Relaxed structures from a DFT study of H on As's site in AlAs (F-43m)

They can include metastable forms and reference structures, such as a clean host or a free molecule. Learned potentials proposed many of the starting structures, and made any amorphous part.

A periodic cell (Al64As63H, charge +2), relaxed in r2SCAN:
128
Lattice="-11.3574 0 11.3574 0 11.3574 11.3574 -11.3574 11.3574 0" pbc="T T T"
Al -2.86 5.703 2.855
Al -5.649 8.494 2.859
Al -0.28 3.101 3.094
Al -8.226 11.06 3.13
As -4.261 4.26 4.258
As -7.097 7.096 4.259
As -9.977 9.914 4.283
As -12.8 12.734 4.28
Al -2.859 2.859 5.704
Al -5.67 5.684 5.686
Al -0.009 5.707 5.711
Al -8.497 8.494 5.708
Al -2.83 8.518 5.693
Al -5.638 11.344 5.718
Al -11.341 11.372 5.733
Al -8.523 14.187 5.734
As -7.099 4.26 7.095
As -9.947 7.1 7.097
As -4.253 7.099 7.103
As -12.779 9.938 7.1
As -7.093 9.939 7.108
As -15.615 12.767 7.099
As -9.931 12.779 7.133
As -12.771 15.618 7.107
Al -5.653 2.859 8.498
Al -8.502 5.703 8.496
Al -11.354 8.525 8.521
Al -5.663 8.518 8.526
Al -0.002 8.537 8.536
Al -14.188 11.362 8.525
Al -8.505 11.351 8.542
Al -2.826 11.353 8.53
Al -11.358 14.206 8.541
Al -5.678 14.193 8.523
Al -14.189 17.048 8.526
Al -8.519 17.037 8.526
As -9.987 4.282 9.908
As -12.783 7.106 9.931
As -7.097 7.102 9.942
As -15.614 9.938 9.935
As -9.939 9.939 9.941
As -4.253 9.945 9.944
As -18.435 12.734 9.913
As -12.772 12.776 9.942
As -7.095 12.783 9.944
As -15.607 15.618 9.943
As -9.931 15.621 9.945
As -12.769 18.464 9.945
Al -8.267 3.096 11.079
Al -5.646 5.707 11.348
Al -2.872 14.173 11.33
Al -8.547 19.854 11.338
Al -11.348 5.733 11.364
Al -14.192 8.525 11.36
Al -8.508 8.536 11.355
Al -2.819 8.538 11.354
Al -22.663 11.438 11.404
Al -16.982 11.372 11.371
Al -11.349 11.363 11.365
Al -5.683 11.355 11.356
Al -14.174 14.206 11.357
Al -8.518 14.197 11.364
Al -11.357 17.033 11.356
Al -5.688 17.034 11.358
H -21.717 12.428 12.339
As -12.805 4.282 12.727
As -18.431 9.914 12.735
As -15.617 7.1 12.766
As -9.935 7.127 12.778
As -12.773 9.939 12.774
As -7.097 9.944 12.781
As -15.582 12.779 12.782
As -9.934 12.78 12.78
As -4.27 12.782 12.775
As -18.442 15.625 12.816
As -12.769 15.621 12.783
As -7.098 15.621 12.778
As -15.599 18.472 12.784
As -9.935 18.45 12.778
As -12.746 21.333 12.773
Al -8.526 5.726 14.188
Al -11.359 8.535 14.206
Al -5.679 8.524 14.194
Al -2.868 11.342 14.169
Al -14.173 11.351 14.209
Al -8.518 11.362 14.196
Al -16.981 14.187 14.191
Al -11.35 14.197 14.196
Al -5.688 14.199 14.196
Al -14.188 17.037 14.195
Al -8.517 17.03 14.196
Al -11.374 19.855 14.167
As -12.772 7.102 15.617
As -15.606 9.939 15.621
As -9.933 9.943 15.617
As -18.428 12.814 15.644
As -12.77 12.783 15.618
As -7.098 12.782 15.616
As -21.255 15.626 15.631
As -15.611 15.624 15.621
As -9.935 15.621 15.616
As -18.453 18.461 15.618
As -12.776 18.463 15.617
As -15.618 21.298 15.618
Al -8.519 8.524 17.035
Al -11.358 11.354 17.03
Al -5.685 11.361 17.028
Al -14.191 14.193 17.035
Al -8.518 14.199 17.026
Al -17.035 17.04 17.036
Al -11.355 17.035 17.025
Al -14.199 19.878 17.032
As -9.938 12.782 18.442
As -12.781 15.629 18.447
As -12.77 9.944 18.46
As -15.6 12.784 18.471
As -18.45 15.623 18.46
As -21.287 18.472 18.471
As -15.618 18.463 18.453
As -18.453 21.298 18.451
Al -8.544 11.341 19.844
Al -11.384 14.174 19.84
Al -14.202 17.04 19.868
Al -17.039 19.878 19.872
As -12.763 12.78 21.307
As -15.622 15.628 21.29
As -18.454 18.462 21.295
As -21.298 21.331 21.321

A periodic cell (Al27As26H), relaxed in r2SCAN:
54
Lattice="-8.5181 0 8.5181 0 8.5181 8.5181 -8.5181 8.5181 0" pbc="T T T"
Al -8.38 8.381 0.162
H -7.075 8.562 1.489
Al -5.8 8.314 2.751
Al -2.802 0.085 2.871
Al -5.68 2.869 2.863
Al -2.83 5.705 2.88
As -9.806 10.072 4.136
As -4.266 4.291 4.286
As -7.169 7.057 4.305
Al -5.679 0.08 5.737
Al -8.536 2.853 5.746
Al -2.847 2.869 5.703
Al -11.376 5.727 5.693
Al -5.675 5.707 5.715
Al -8.541 8.598 5.651
As -7.162 4.363 7.115
As -9.994 7.223 7.073
As -4.274 7.154 7.12
As -7.112 9.988 7.098
As -9.947 12.816 7.116
As -12.938 10.072 7.251
Al -11.31 2.855 8.532
Al -2.858 5.721 8.52
Al -8.568 5.819 8.498
Al -11.424 8.6 8.516
Al -5.685 8.589 8.536
Al -8.537 11.385 8.534
Al -5.646 14.137 8.501
Al -6.011 2.994 8.811
As -9.944 4.361 9.911
As -12.755 7.062 9.903
As -7.114 7.188 9.949
As -9.976 9.983 9.953
As -4.245 9.992 9.955
As -7.106 12.793 9.954
As -12.811 12.873 9.984
As -9.951 15.604 10.019
Al -8.259 2.992 11.071
Al -5.666 5.814 11.405
Al -8.528 8.589 11.375
Al -11.436 11.369 11.363
Al -8.566 14.131 11.414
As -12.898 9.879 12.683
As -9.945 7.16 12.792
As -7.108 9.991 12.813
As -10.005 12.742 12.833
As -15.597 12.872 12.78
As -12.753 15.738 12.824
Al -8.543 5.723 14.208
Al -11.368 8.56 14.218
Al -14.216 11.368 14.153
As -12.748 12.741 15.586
As -15.563 15.601 15.63
As -9.842 9.888 15.741

A periodic cell (Al64As63H), relaxed in r2SCAN:
128
Lattice="-11.3574 0 11.3574 0 11.3574 11.3574 -11.3574 11.3574 0" pbc="T T T"
Al -11.207 11.178 0.153
Al -8.643 11.126 2.716
Al -5.666 2.829 2.842
Al -5.666 8.476 2.848
Al -14.151 11.392 2.852
As -12.592 12.857 4.072
As -4.241 4.256 4.249
As -7.096 7.067 4.266
As -9.985 9.857 4.287
Al -5.737 11.349 5.624
Al -11.368 11.389 5.629
Al -14.118 14.189 5.601
Al -8.517 2.829 5.693
Al -5.667 5.653 5.692
Al -8.514 8.475 5.695
Al -2.847 8.53 5.691
Al -17.022 11.37 5.694
As -7.111 4.257 7.118
As -9.957 7.085 7.111
As -4.259 7.095 7.101
As -7.11 9.931 7.089
As -12.785 9.973 7.066
As -15.619 12.823 7.099
As -9.94 12.777 7.077
As -12.766 15.615 7.082
Al -8.519 5.685 8.539
Al -5.668 8.53 8.514
Al -11.366 8.554 8.495
Al -14.216 11.368 8.501
Al -8.521 11.363 8.507
Al -11.361 14.187 8.507
Al -14.205 17.015 8.511
Al -8.517 16.993 8.493
Al -11.361 19.848 8.518
Al -11.344 2.831 8.571
Al -19.865 11.391 8.566
Al -2.784 11.355 8.574
Al -17.116 14.189 8.599
As -7.097 7.124 9.934
As -12.814 7.157 9.903
As -15.652 9.973 9.932
As -9.94 9.954 9.93
As -12.789 12.775 9.929
As -7.092 12.775 9.93
As -15.634 15.616 9.949
As -9.94 15.597 9.932
As -12.778 18.432 9.938
As -9.962 4.306 9.959
As -4.242 9.936 9.952
As -18.646 12.858 10.123
Al -11.395 5.75 11.322
Al -14.222 8.554 11.35
Al -17.089 11.391 11.347
Al -8.486 19.783 11.331
Al -14.146 2.831 11.374
Al -5.703 5.683 11.357
Al -8.523 8.535 11.357
Al -11.365 11.364 11.352
Al -5.668 11.363 11.36
Al -14.213 14.186 11.356
Al -8.515 14.183 11.353
Al -11.36 17.009 11.358
Al -5.656 16.995 11.354
Al -14.198 19.848 11.357
Al -8.874 2.914 11.688
As -18.429 9.858 12.732
As -12.758 4.307 12.756
As -15.606 7.087 12.761
As -9.942 7.123 12.775
As -12.788 9.953 12.776
As -7.094 9.953 12.775
H -21.268 11.383 12.806
As -15.642 12.775 12.777
As -9.94 12.776 12.776
As -4.239 12.777 12.777
As -12.786 15.595 12.776
As -7.092 15.596 12.778
As -18.494 15.654 12.792
As -15.628 18.449 12.792
As -9.937 18.424 12.779
As -12.783 21.238 12.83
Al -11.031 2.915 13.845
Al -14.179 5.686 14.199
Al -8.491 5.746 14.226
Al -11.36 8.535 14.194
Al -5.66 8.554 14.203
Al -14.21 11.363 14.195
Al -8.516 11.363 14.201
Al -17.099 14.184 14.173
Al -11.364 14.183 14.201
Al -14.225 16.993 14.198
Al -8.516 17.006 14.2
Al -11.387 19.783 14.23
As -18.601 12.713 15.473
As -12.782 7.124 15.62
As -15.63 9.933 15.607
As -9.942 9.953 15.622
As -12.787 12.775 15.625
As -7.093 12.776 15.624
As -15.656 15.578 15.614
As -9.939 15.595 15.623
As -21.283 15.655 15.583
As -12.815 18.392 15.648
As -18.43 18.513 15.644
As -15.589 21.33 15.621
Al -11.359 5.685 17.016
Al -11.357 11.363 17.048
Al -19.901 14.183 16.976
Al -14.216 14.182 17.046
Al -17.042 17.031 17.032
Al -14.203 19.875 17.038
Al -8.515 8.554 17.056
Al -11.363 16.994 17.059
As -18.459 15.578 18.418
As -21.281 18.449 18.449
As -12.766 9.936 18.472
As -15.62 12.737 18.454
As -9.94 12.778 18.478
As -12.785 15.58 18.484
As -15.622 18.452 18.453
As -18.454 21.33 18.484
Al -17.027 14.182 19.859
Al -14.201 17.031 19.873
Al -17.037 19.876 19.872
As -15.589 15.579 21.29
As -18.425 18.393 21.261
As -21.245 21.236 21.291
As -12.637 12.719 21.437

A periodic cell (Al64As63H), relaxed in r2SCAN:
128
Lattice="-11.3574 0 11.3574 0 11.3574 11.3574 -11.3574 11.3574 0" pbc="T T T"
Al -5.66 2.84 2.831
Al -8.518 5.696 2.832
Al -11.359 8.58 2.805
Al -5.733 8.577 2.85
Al -14.138 11.349 2.8
Al -11.186 14.042 2.989
Al -8.622 11.482 3.09
As -4.239 4.251 4.26
As -7.101 7.109 4.266
As -9.97 9.909 4.347
As -12.764 12.73 4.307
Al -5.663 5.684 5.671
Al -14.196 8.523 5.675
Al -8.5 8.503 5.726
Al -2.838 8.509 5.673
Al -5.652 11.347 5.731
Al -14.186 14.203 5.702
Al -11.356 17.035 5.705
Al -11.374 11.327 5.771
Al -8.481 14.224 5.772
As -7.096 4.264 7.075
As -9.948 7.09 7.112
As -4.252 7.097 7.105
As -7.084 9.931 7.141
As -15.62 12.767 7.103
As -9.93 12.778 7.14
As -12.774 15.62 7.13
As -12.807 9.912 7.161
Al -5.702 2.841 8.513
Al -14.196 5.687 8.512
Al -8.515 5.663 8.512
Al -17.041 8.528 8.515
Al -14.203 17.043 8.546
Al -11.361 8.494 8.557
Al -5.658 8.503 8.553
Al -14.225 11.354 8.56
Al -8.507 11.354 8.555
Al -11.353 14.2 8.552
As -9.969 4.247 9.886
As -7.105 7.078 9.947
As -4.231 9.949 9.946
As -18.501 12.762 9.9
As -15.636 15.605 9.943
As -12.763 18.475 9.942
As -12.787 7.075 9.974
As -15.658 9.942 9.977
As -9.938 9.93 9.959
As -12.786 12.778 9.958
As -7.081 12.785 9.958
As -9.929 15.631 9.957
Al -11.031 0.372 11.282
Al -8.902 2.508 11.272
Al -14.139 2.835 11.364
Al -11.345 5.633 11.366
Al -17.023 5.702 11.374
Al -14.213 8.515 11.372
Al -8.516 8.503 11.368
Al -19.898 8.588 11.369
Al -17.101 11.383 11.371
Al -11.36 11.356 11.37
Al -5.656 11.36 11.368
Al -14.213 14.196 11.369
Al -8.507 14.206 11.37
Al -17.115 16.952 11.373
Al -11.353 17.053 11.368
Al -14.113 19.95 11.372
As -18.649 15.427 12.69
As -15.616 18.455 12.729
As -12.59 21.484 12.693
As -12.635 4.129 12.839
As -15.617 7.108 12.819
As -9.937 7.076 12.779
As -12.784 9.934 12.782
As -7.087 9.933 12.773
As -18.597 10.085 12.846
As -15.646 12.78 12.78
As -9.935 12.784 12.778
As -4.227 12.783 12.776
As -12.785 15.629 12.773
As -7.085 15.631 12.783
As -9.934 18.487 12.777
Al -14.14 5.63 14.199
Al -11.352 8.509 14.189
Al -14.21 11.362 14.19
Al -8.509 11.356 14.185
H -21.205 12.747 14.153
Al -17.095 14.208 14.164
Al -11.363 14.207 14.187
Al -19.864 16.981 14.16
Al -14.212 17.056 14.181
Al -17.017 19.86 14.177
As -12.762 7.087 15.619
As -15.621 9.946 15.624
As -9.933 9.935 15.599
As -12.787 12.785 15.599
As -7.088 12.782 15.599
As -15.651 15.628 15.577
As -9.939 15.631 15.6
As -18.45 18.427 15.574
As -12.781 18.498 15.575
As -15.581 21.295 15.573
As -18.41 12.82 15.715
As -21.244 15.617 15.673
Al -8.51 8.493 16.995
Al -11.357 11.362 17.01
Al -5.65 11.354 16.994
Al -14.223 14.209 16.997
Al -8.519 14.2 17.013
Al -17.035 17.043 17.033
Al -11.362 17.071 16.995
As -12.773 9.94 18.434
As -9.94 12.783 18.424
As -12.809 15.658 18.387
As -18.427 21.272 18.388
As -15.597 12.796 18.471
As -18.421 15.655 18.521
As -21.279 18.465 18.461
As -15.619 18.467 18.454
Al -8.49 11.326 19.797
Al -11.395 14.237 19.793
Al -11.352 8.541 19.872
Al -14.173 11.36 19.869
Al -17.002 14.208 19.915
Al -19.865 17.072 19.916
As -12.758 12.81 21.242
As -15.582 15.636 21.332
As -18.452 18.504 21.337
As -21.28 21.341 21.256

A periodic cell (Al27As26H), relaxed in r2SCAN:
54
Lattice="-8.5181 0 8.5181 0 8.5181 8.5181 -8.5181 8.5181 0" pbc="T T T"
Al -8.502 5.743 2.817
Al -2.829 5.675 2.858
As -9.916 9.923 4.194
As -4.259 4.255 4.258
As -7.064 7.111 4.275
Al -2.849 2.846 5.68
Al -5.661 5.672 5.691
Al -8.505 8.528 5.662
Al -2.768 8.477 5.748
Al -8.507 14.176 5.681
As -7.146 4.279 7.072
As -9.97 7.144 7.065
As -4.249 7.085 7.123
As -12.851 9.923 7.125
As -7.099 9.942 7.097
As -9.933 12.761 7.104
Al -14.216 5.74 8.532
Al -8.553 5.717 8.475
Al -11.375 8.529 8.527
Al -5.684 8.517 8.516
Al -8.507 11.357 8.529
Al -11.358 14.172 8.531
Al -8.431 0.337 8.571
Al -5.957 2.709 8.552
As -9.965 4.283 9.884
As -7.117 7.1 9.919
As -9.941 9.943 9.935
As -4.273 9.96 9.917
As -12.872 12.678 9.912
As -7.1 12.805 9.935
As -9.885 15.709 9.899
As -12.763 7.113 9.969
H -14.802 9.689 10.754
Al -8.507 2.762 11.14
Al -5.702 5.647 11.326
Al -2.86 8.512 11.324
Al -5.69 11.368 11.346
Al -8.52 8.519 11.35
Al -11.366 11.355 11.36
Al -14.033 8.537 11.523
As -15.631 12.695 12.701
As -9.96 12.847 12.721
As -12.812 15.615 12.733
As -9.912 7.084 12.786
As -7.117 9.959 12.762
As -12.642 9.951 12.911
Al -8.559 11.409 14.136
Al -5.702 8.51 14.168
Al -14.189 11.352 14.194
Al -11.381 14.229 14.169
As -9.956 10.016 15.592
As -12.826 12.845 15.595
As -15.645 15.698 15.654
Al -11.413 11.402 16.992

A periodic cell (Al64As63H), relaxed in r2SCAN:
128
Lattice="-11.3574 0 11.3574 0 11.3574 11.3574 -11.3574 11.3574 0" pbc="T T T"
Al -8.515 5.688 2.837
Al -11.329 8.577 2.82
Al -5.658 8.511 2.863
Al -8.366 11.356 2.992
As -12.706 12.769 4.167
As -4.247 4.252 4.25
As -7.082 7.084 4.27
As -9.895 9.934 4.284
Al -11.357 5.714 5.648
Al -14.162 14.189 5.641
Al -11.342 16.977 5.638
Al -5.665 5.662 5.689
Al -8.489 8.508 5.698
Al -2.806 8.49 5.692
Al -11.331 11.36 5.661
Al -5.596 11.327 5.757
As -7.103 4.252 7.105
As -9.934 7.102 7.099
As -4.245 7.083 7.108
As -7.07 9.92 7.134
As -12.78 9.96 7.075
As -15.624 12.779 7.09
As -9.927 12.774 7.099
As -12.769 15.602 7.092
Al -8.523 5.67 8.519
Al -11.361 8.535 8.498
Al -5.661 8.489 8.55
Al -14.198 11.364 8.514
Al -8.51 11.351 8.523
Al -11.347 14.191 8.519
Al -14.188 17.026 8.527
Al -17.077 14.187 8.554
As -9.98 4.264 9.919
As -12.799 7.132 9.911
As -9.94 9.935 9.935
As -4.242 9.94 9.945
As -15.636 9.96 9.93
As -12.775 12.779 9.937
As -7.098 12.783 9.935
As -15.623 15.6 9.943
As -9.935 15.624 9.935
As -12.766 18.463 9.944
As -7.102 7.069 9.952
As -18.553 12.77 10.008
Al -11.383 5.708 11.319
Al -14.213 8.535 11.348
Al -11.248 0.361 11.426
Al -8.83 2.691 11.419
Al -17.059 5.712 11.352
Al -8.522 8.508 11.352
Al -19.887 8.573 11.381
Al -17.054 11.362 11.375
Al -11.357 11.357 11.354
Al -5.676 11.36 11.351
Al -14.195 14.191 11.364
Al -8.518 14.203 11.354
Al -17.084 16.966 11.372
Al -11.349 17.042 11.362
Al -14.147 19.918 11.368
As -12.791 4.267 12.724
As -12.675 21.423 12.74
As -15.612 7.103 12.777
As -9.945 7.088 12.764
As -18.431 9.938 12.815
As -12.776 9.934 12.771
As -7.105 9.941 12.765
As -15.616 12.775 12.783
As -9.94 12.783 12.771
As -4.258 12.79 12.761
As -18.579 15.484 12.756
As -12.776 15.624 12.775
As -7.1 15.628 12.77
As -15.62 18.45 12.759
As -9.932 18.474 12.778
H -20.522 12.482 13.56
Al -11.309 2.745 13.946
Al -14.192 5.672 14.189
Al -11.357 8.509 14.187
Al -5.686 8.511 14.178
Al -14.19 11.352 14.199
Al -8.522 11.359 14.188
Al -2.834 11.354 14.171
Al -17.05 14.18 14.205
Al -11.358 14.203 14.192
Al -5.679 14.202 14.183
Al -19.883 17.003 14.175
Al -14.193 17.051 14.193
As -21.299 15.506 15.513
As -12.759 7.071 15.609
As -15.578 9.92 15.639
As -9.946 9.941 15.604
As -12.776 12.782 15.611
As -7.107 12.79 15.603
As -15.626 15.631 15.598
As -9.94 15.628 15.609
As -18.473 18.449 15.591
As -12.768 18.503 15.581
As -15.626 21.302 15.592
As -18.325 12.765 15.743
Al -8.531 8.51 17.02
Al -11.359 11.362 17.034
Al -5.689 11.363 17.017
Al -19.857 14.176 17.027
Al -14.203 14.206 17.019
Al -8.527 14.202 17.031
Al -17.046 17.046 17.021
Al -14.2 19.894 17.015
As -18.466 15.632 18.445
As -12.796 15.662 18.41
As -21.305 18.451 18.449
As -15.632 18.483 18.432
As -18.47 21.299 18.434
As -12.764 9.939 18.466
As -15.577 12.792 18.49
As -9.948 12.79 18.451
Al -11.394 14.235 19.827
Al -14.178 11.356 19.887
Al -8.53 11.353 19.869
Al -17.046 14.205 19.866
Al -19.874 17.05 19.877
Al -14.215 17.062 19.851
Al -22.7 19.913 19.916
Al -17.05 19.892 19.866
As -12.802 12.831 21.259
As -15.652 15.66 21.273
As -18.483 18.501 21.299
As -21.317 21.408 21.374
Al -14.236 14.227 22.671

A periodic cell (Al27As26H, charge -2), relaxed in r2SCAN:
54
Lattice="-8.5181 0 8.5181 0 8.5181 8.5181 -8.5181 8.5181 0" pbc="T T T"
Al -5.672 2.866 2.825
Al -8.544 5.71 2.845
Al -11.294 8.541 2.824
Al -6.035 8.823 2.801
As -9.785 9.976 4.128
As -4.245 4.287 4.237
As -7.124 7.107 4.274
Al -2.832 2.821 5.632
Al -5.678 0.022 5.687
Al -8.526 2.884 5.689
Al -11.352 5.719 5.704
Al -5.673 5.719 5.654
Al -8.536 8.527 5.676
As -7.116 4.343 7.072
As -4.246 7.128 7.088
As -9.982 7.173 7.141
As -7.092 9.97 7.093
As -9.951 12.775 7.069
As -12.916 10.015 7.186
Al -14.172 5.739 8.54
Al -8.547 5.714 8.527
Al -2.883 5.651 8.51
Al -11.452 8.567 8.549
Al -5.66 8.556 8.513
Al -8.525 11.376 8.513
Al -11.242 2.888 8.569
Al -16.865 8.553 8.574
Al -6.14 2.792 8.744
As -7.086 7.148 9.939
H -15.759 8.666 9.861
As -9.966 9.98 9.943
As -4.224 9.973 9.934
As -12.867 12.754 9.913
As -7.107 12.809 9.932
As -9.948 15.614 9.887
As -9.775 4.215 10.03
As -12.878 7.222 10.016
Al -16.328 11.059 11.07
Al -11.339 5.708 11.303
Al -8.525 8.554 11.353
Al -11.426 11.376 11.379
Al -14.163 14.242 11.375
As -9.936 7.124 12.774
As -12.789 9.924 12.808
As -7.101 9.977 12.774
As -15.551 12.781 12.757
As -9.971 12.801 12.775
As -12.738 15.681 12.781
Al -8.511 5.651 14.136
Al -11.319 8.573 14.217
Al -14.134 11.402 14.222
As -15.611 15.582 15.557
As -9.856 9.933 15.664
As -12.72 12.811 15.681

A periodic cell (Al27As26H, charge -2), relaxed in r2SCAN:
54
Lattice="-8.5181 0 8.5181 0 8.5181 8.5181 -8.5181 8.5181 0" pbc="T T T"
Al -6.174 8.542 2.534
Al -11.295 8.527 2.808
As -9.808 10.016 4.08
As -4.253 4.281 4.215
As -7.164 7.048 4.239
Al -2.84 2.832 5.621
Al -5.66 5.721 5.633
Al -8.55 8.538 5.603
Al -8.529 2.827 5.715
Al -14.191 8.527 5.692
As -7.137 4.365 7.037
As -7.102 9.942 7.047
As -4.232 7.114 7.083
As -9.999 7.179 7.065
As -9.945 12.768 7.062
As -12.931 10.04 7.172
Al -11.237 2.833 8.519
Al -8.566 5.75 8.476
Al -5.668 8.541 8.483
Al -11.458 8.559 8.494
Al -8.525 11.345 8.484
Al -11.371 14.172 8.513
Al -6.139 2.909 8.752
Al -16.595 8.526 8.875
As -12.851 7.137 9.928
As -7.091 7.134 9.912
As -9.968 9.944 9.91
As -4.228 9.951 9.908
As -12.839 12.756 9.926
As -7.102 12.768 9.906
As -9.919 15.587 9.918
As -9.851 4.276 9.958
Al -16.525 11.296 10.997
Al -11.351 5.717 11.308
Al -8.524 8.536 11.335
Al -5.672 11.356 11.327
Al -5.649 5.725 11.361
H -15.329 10.059 11.435
Al -11.444 11.301 11.371
Al -8.574 14.132 11.364
As -12.824 9.8 12.724
As -9.925 7.111 12.769
As -7.098 9.952 12.765
As -9.988 12.713 12.78
As -15.569 12.813 12.757
As -12.739 15.673 12.769
Al -14.145 11.323 14.121
Al -8.497 5.677 14.169
Al -11.278 8.578 14.234
Al -11.363 14.191 14.184
As -12.723 12.717 15.601
As -15.587 15.586 15.595
As -9.746 9.853 15.765
Al -14.153 14.163 16.987

A periodic cell (Al27As26H, charge -1, atomic moments summing to 0.3 μB), relaxed in r2SCAN:
54
Lattice="-8.5181 0 8.5181 0 8.5181 8.5181 -8.5181 8.5181 0" pbc="T T T"
Al -5.675 5.726 0.057
Al -5.652 2.812 2.852
Al -8.486 5.684 2.872
Al -11.309 8.52 2.884
As -9.753 9.929 4.155
As -4.218 4.221 4.264
As -7.062 7.099 4.281
Al -2.875 8.472 5.621
Al -8.506 2.833 5.711
Al -5.662 5.633 5.682
Al -11.333 5.702 5.742
Al -8.5 8.491 5.7
Al -11.289 11.307 5.657
Al -14.19 8.554 5.765
As -7.074 4.228 7.148
As -4.25 7.067 7.096
As -7.062 9.932 7.115
As -9.9 12.745 7.095
As -9.927 7.121 7.169
As -12.834 9.992 7.238
Al -11.316 2.848 8.542
Al -5.651 8.501 8.534
Al -0.192 8.508 8.461
Al -8.484 11.339 8.54
Al -11.336 14.164 8.5
Al -8.507 5.647 8.552
Al -11.382 8.523 8.58
Al -14.338 11.404 8.846
H -16.681 9.706 9.414
As -9.772 4.113 9.984
As -7.06 7.087 9.965
As -12.827 7.165 10.027
As -9.913 9.944 9.976
As -4.223 9.919 9.953
As -12.712 12.826 10.008
As -7.078 12.769 9.968
As -9.96 15.567 9.959
Al -16.4 10.971 10.943
Al -11.302 5.61 11.327
Al -8.49 8.501 11.375
Al -14.368 8.787 11.361
Al -11.314 11.374 11.412
Al -14.142 14.225 11.438
As -15.577 12.71 12.72
As -9.918 7.061 12.766
As -7.084 9.934 12.806
As -12.758 9.972 12.805
As -9.909 12.807 12.829
As -12.746 15.671 12.863
Al -14.158 11.397 14.232
Al -16.996 14.142 14.162
As -10.034 9.933 15.525
As -12.762 12.818 15.682
As -15.648 15.637 15.655

A periodic cell (Al27As26H, charge +1, atomic moments summing to 0.3 μB), relaxed in r2SCAN:
54
Lattice="-8.5181 0 8.5181 0 8.5181 8.5181 -8.5181 8.5181 0" pbc="T T T"
Al -2.842 0.028 2.845
Al -5.734 8.413 2.814
Al -2.86 5.649 2.859
As -9.852 9.976 4.162
As -4.282 4.226 4.26
As -7.135 7.042 4.277
Al -5.702 0.029 5.702
Al -2.864 2.819 5.681
Al -5.683 5.65 5.684
Al -0.045 5.632 5.661
Al -8.528 8.521 5.652
Al -2.885 8.488 5.659
Al -5.687 11.321 5.675
As -7.172 4.289 7.098
As -4.282 7.082 7.103
As -9.99 7.154 7.073
As -7.116 9.924 7.091
As -9.958 12.741 7.105
As -12.9 9.974 7.211
Al -0.214 8.212 8.328
Al -2.883 5.633 8.499
Al -8.572 5.743 8.494
Al -11.411 8.519 8.536
Al -5.705 8.506 8.516
Al -8.542 11.316 8.523
Al -2.865 11.335 8.529
Al -5.676 14.117 8.538
Al -5.829 2.978 8.64
As -9.963 4.282 9.892
As -12.79 7.043 9.927
As -7.122 7.105 9.941
As -9.973 9.923 9.947
As -4.279 9.921 9.935
H -15.678 11.082 9.889
As -7.121 12.729 9.942
As -12.802 12.793 10
As -9.979 15.543 9.994
Al -8.416 2.971 11.23
Al -5.673 5.75 11.389
Al -8.55 8.504 11.358
Al -11.386 11.322 11.376
Al -5.701 11.321 11.365
Al -8.522 14.118 11.388
As -12.837 9.897 12.742
As -9.961 7.08 12.781
As -7.133 9.919 12.783
As -9.978 12.744 12.802
As -15.581 12.792 12.777
As -12.768 15.673 12.814
Al -8.533 11.336 14.2
Al -11.375 14.197 14.204
As -9.953 9.918 15.628
As -12.778 12.744 15.6
As -15.586 15.541 15.6

A periodic cell (Al27As26H, charge +1, atomic moments summing to 0.3 μB), relaxed in r2SCAN:
54
Lattice="-8.5181 0 8.5181 0 8.5181 8.5181 -8.5181 8.5181 0" pbc="T T T"
Al -2.825 5.619 2.85
Al -5.557 8.238 2.947
As -9.846 9.944 4.142
As -4.261 4.204 4.242
As -7.149 7.023 4.267
Al -5.652 5.632 5.674
Al -8.524 8.523 5.661
Al -2.82 8.48 5.686
Al -11.367 11.31 5.67
Al -5.689 11.308 5.667
Al -8.547 14.148 5.66
As -7.15 4.275 7.071
As -9.978 7.136 7.065
As -4.264 7.079 7.085
As -7.101 9.911 7.09
As -9.943 12.719 7.079
As -12.899 9.958 7.198
Al -2.841 5.637 8.476
Al -8.546 5.723 8.48
Al -11.384 8.528 8.516
Al -5.686 8.491 8.514
Al -8.527 11.313 8.513
Al -2.84 11.297 8.494
Al -5.696 14.105 8.49
Al -8.483 16.888 8.548
Al -5.813 2.973 8.633
As -9.948 4.257 9.866
As -12.76 7.006 9.879
As -7.104 7.085 9.931
As -9.947 9.912 9.94
As -4.266 9.912 9.924
H -15.614 11.105 9.931
As -7.111 12.728 9.933
As -12.769 12.793 9.972
As -9.965 15.551 9.954
Al -8.415 2.966 11.23
Al -2.838 8.508 11.343
Al -8.551 14.109 11.35
Al -5.657 5.721 11.378
Al -8.518 8.495 11.351
Al -11.365 11.316 11.351
Al -5.693 11.308 11.35
As -12.801 9.887 12.747
As -9.94 7.071 12.759
As -7.116 9.916 12.781
As -9.975 12.735 12.797
As -15.577 12.777 12.769
As -12.768 15.658 12.802
Al -8.541 11.31 14.202
Al -11.376 14.187 14.192
Al -14.226 17.029 14.22
As -12.766 12.723 15.585
As -15.606 15.537 15.591
As -9.892 9.871 15.657

A periodic cell (Al27As26H, charge +2), relaxed in HSE06:
54
Lattice="-8.5181 0 8.5181 0 8.5181 8.5181 -8.5181 8.5181 0" pbc="T T T"
Al -2.825 0.044 2.845
Al -5.662 2.811 2.855
Al -2.801 5.627 2.872
Al -5.326 8.155 3.19
As -9.825 9.979 4.163
As -4.246 4.228 4.272
As -7.127 7.047 4.303
Al -5.675 0.045 5.693
Al -8.495 2.844 5.653
Al -5.646 5.628 5.718
Al -11.349 5.715 5.685
Al -2.83 8.49 5.687
Al -8.506 8.562 5.682
Al -11.349 11.329 5.687
Al -5.684 11.36 5.72
Al -8.536 14.145 5.657
As -7.144 4.279 7.117
As -4.252 7.092 7.109
As -9.955 7.167 7.083
As -7.08 9.933 7.113
As -9.934 12.744 7.102
As -12.875 9.981 7.21
Al -0.329 8.16 8.187
Al -8.534 5.757 8.499
Al -5.671 8.51 8.529
Al -11.357 8.565 8.528
Al -8.516 11.329 8.52
Al -2.865 11.36 8.538
Al -11.376 14.147 8.501
Al -5.689 14.128 8.545
Al -5.79 2.956 8.643
As -9.919 4.279 9.887
As -12.734 7.046 9.905
As -7.09 7.111 9.945
As -4.255 9.934 9.937
H -15.609 10.867 9.939
As -7.089 12.722 9.947
As -9.924 9.934 9.954
As -12.78 12.796 9.999
As -9.96 15.565 9.989
Al -8.401 2.962 11.253
Al -8.488 14.128 11.35
Al -5.645 5.756 11.389
Al -8.507 8.511 11.363
Al -11.317 11.36 11.351
As -9.927 7.091 12.782
As -7.099 9.934 12.779
As -12.75 9.979 12.804
As -15.553 12.796 12.774
As -9.944 12.79 12.798
As -12.748 15.685 12.808
As -9.949 9.98 15.604
As -12.755 12.792 15.609
As -15.568 15.562 15.59
